Relaxed structures: InSb2Se

One point defect at a time was put into a sheet of InSb2Se: In vacancy; Se-on-In antisite. The perfect cell has 36 atoms. Its lattice was held, and the atoms relaxed.

A sheet of InSb2Se, relaxed in PBEsol (our DFT code):
36
Lattice="12.0847 0 0 -6.0423 10.4656 0 0 0 18.3888" pbc="T T F"
Sb 2.014 1.163 6.536
Sb 6.042 1.163 6.536
Sb 10.071 1.163 6.536
Sb 0 4.651 6.536
Sb 4.028 4.651 6.536
Sb 8.056 4.651 6.536
Sb -2.014 8.14 6.536
Sb 2.014 8.14 6.536
Sb 6.042 8.14 6.536
Sb 0 0 8.213
Sb 4.028 0 8.213
Sb 8.056 0 8.213
Sb -2.014 3.489 8.213
Sb 2.014 3.489 8.213
Sb 6.042 3.489 8.213
Sb -4.028 6.977 8.213
Sb 0 6.977 8.213
Sb 4.028 6.977 8.213
In 0 2.326 10.498
In 4.028 2.326 10.498
In 8.056 2.326 10.498
In -2.014 5.814 10.498
In 2.014 5.814 10.498
In 6.042 5.814 10.498
In -4.028 9.303 10.498
In 0 9.303 10.498
In 4.028 9.303 10.498
Se 2.014 1.163 11.789
Se 6.042 1.163 11.789
Se 10.071 1.163 11.789
Se 0 4.651 11.789
Se 4.028 4.651 11.789
Se 8.056 4.651 11.789
Se -2.014 8.14 11.789
Se 2.014 8.14 11.789
Se 6.042 8.14 11.789

A sheet of InSb2Se, relaxed in r2SCAN (VASP):
36
Lattice="12.2231 0 0 -6.1116 10.5855 0 0 0 18.3888" pbc="T T F"
Sb 2.037 1.176 6.517
Sb 6.112 1.176 6.517
Sb 10.186 1.176 6.517
Sb 0 4.705 6.517
Sb 4.074 4.705 6.517
Sb 8.149 4.705 6.517
Sb -2.037 8.233 6.517
Sb 2.037 8.233 6.517
Sb 6.112 8.233 6.517
Sb 0 0 8.182
Sb 4.074 0 8.182
Sb 8.149 0 8.182
Sb -2.037 3.529 8.182
Sb 2.037 3.529 8.182
Sb 6.112 3.529 8.182
Sb -4.074 7.057 8.182
Sb 0 7.057 8.182
Sb 4.074 7.057 8.182
In 0 2.352 10.534
In 4.074 2.352 10.534
In 8.149 2.352 10.534
In -2.037 5.881 10.534
In 2.037 5.881 10.534
In 6.112 5.881 10.534
In -4.074 9.409 10.534
In 0 9.409 10.534
In 4.074 9.409 10.534
Se 2.037 1.176 11.804
Se 6.112 1.176 11.804
Se 10.186 1.176 11.804
Se 0 4.705 11.804
Se 4.074 4.705 11.804
Se 8.149 4.705 11.804
Se -2.037 8.233 11.804
Se 2.037 8.233 11.804
Se 6.112 8.233 11.804

A neutral In vacancy in a sheet of InSb2Se, 36-atom cell, relaxed in PBEsol (our DFT code):
35
Lattice="12.0847 0 0 -6.0423 10.4656 0 0 0 18.3888" pbc="T T F"
Sb 6.042 1.136 6.511
Sb -1.99 8.153 6.511
Sb 1.991 8.154 6.511
Sb 1.968 1.188 6.595
Sb 10.116 1.19 6.595
Sb 0.001 4.598 6.595
Sb 4.013 4.642 6.578
Sb 8.072 4.643 6.578
Sb 6.042 8.158 6.578
Sb 6.044 3.45 8.232
Sb -3.995 6.997 8.232
Sb 0 6.982 8.194
Sb 3.994 6.995 8.232
Sb -2.009 10.463 8.194
Sb 2.01 10.463 8.194
Sb 2.042 3.502 8.275
Sb 10.045 3.505 8.275
Sb 6.041 10.435 8.275
In 6.042 5.814 10.378
In 0 9.303 10.413
In 4.013 2.293 10.638
In 8.061 2.295 10.642
In -1.979 5.818 10.638
In 1.985 5.825 10.642
In -4.004 9.322 10.642
In 4.008 9.332 10.638
Se 1.723 1.324 11.286
Se 10.355 1.334 11.286
Se 0.006 4.319 11.286
Se 6.037 1.111 11.845
Se 4.052 4.664 11.79
Se 8.034 4.666 11.79
Se 6.041 8.113 11.79
Se -1.966 8.161 11.845
Se 1.972 8.17 11.845

A neutral Se-on-In antisite in a sheet of InSb2Se, 36-atom cell, relaxed in PBEsol (our DFT code):
36
Lattice="12.0847 0 0 -6.0423 10.4656 0 0 0 18.3888" pbc="T T F"
Sb 6.042 1.144 6.465
Sb 3.938 4.599 6.509
Sb 8.146 4.599 6.509
Sb -1.998 8.149 6.465
Sb 1.998 8.149 6.465
Sb 6.042 8.244 6.509
Sb 1.974 1.186 6.557
Sb 10.11 1.186 6.557
Sb 0 4.605 6.557
Sb 6.042 3.501 8.12
Sb 4.039 6.971 8.12
Sb 8.046 6.971 8.12
Sb 0 6.98 8.157
Sb -2.011 10.464 8.157
Sb 2.011 10.464 8.157
Sb 2.032 3.499 8.269
Sb 10.053 3.499 8.269
Sb 6.042 10.445 8.269
In 4.029 2.325 10.44
In 8.056 2.325 10.44
In -2.014 5.815 10.44
In 2.014 5.815 10.44
In 6.042 5.814 10.384
In -4.028 9.302 10.44
In 4.028 9.302 10.44
In 0 9.303 10.459
Se 0 2.326 11.533
Se 6.042 1.166 11.741
Se 4.04 4.658 11.714
Se 8.045 4.658 11.714
Se -2.017 8.138 11.741
Se 2.017 8.138 11.741
Se 6.042 8.127 11.714
Se 2.187 1.063 11.906
Se 9.897 1.063 11.906
Se 0 4.851 11.906

A neutral Se-on-In antisite in a sheet of InSb2Se, 36-atom cell, relaxed in r2SCAN (VASP):
36
Lattice="12.2231 0 0 -6.1116 10.5855 0 0 0 18.3888" pbc="T T F"
Sb 2.006 1.194 6.53
Sb 6.112 1.16 6.453
Sb 10.217 1.194 6.53
Sb 0 4.669 6.53
Sb 4.01 4.668 6.468
Sb 8.213 4.668 6.468
Sb -2.023 8.241 6.453
Sb 2.023 8.241 6.453
Sb 6.112 8.307 6.468
Sb 4.073 0.001 8.13
Sb 8.15 0.001 8.13
Sb 6.112 3.549 8.086
Sb 4.092 7.047 8.086
Sb 8.131 7.047 8.086
Sb 0 7.055 8.13
Sb 2.077 3.551 8.211
Sb 10.146 3.551 8.211
Sb 6.112 10.54 8.211
In 6.112 5.881 10.422
In 4.047 2.354 10.477
In 8.176 2.354 10.477
In -2.025 5.856 10.477
In 2.025 5.856 10.477
In -4.09 9.432 10.477
In 0 9.409 10.504
In 4.09 9.432 10.477
Se 0 2.352 11.641
Se 6.112 1.19 11.729
Se 4.085 4.711 11.731
Se 8.138 4.711 11.731
Se -2.049 8.226 11.729
Se 2.049 8.226 11.729
Se 6.112 8.221 11.731
Se 2.211 1.076 11.959
Se 10.012 1.076 11.959
Se 0 4.906 11.959
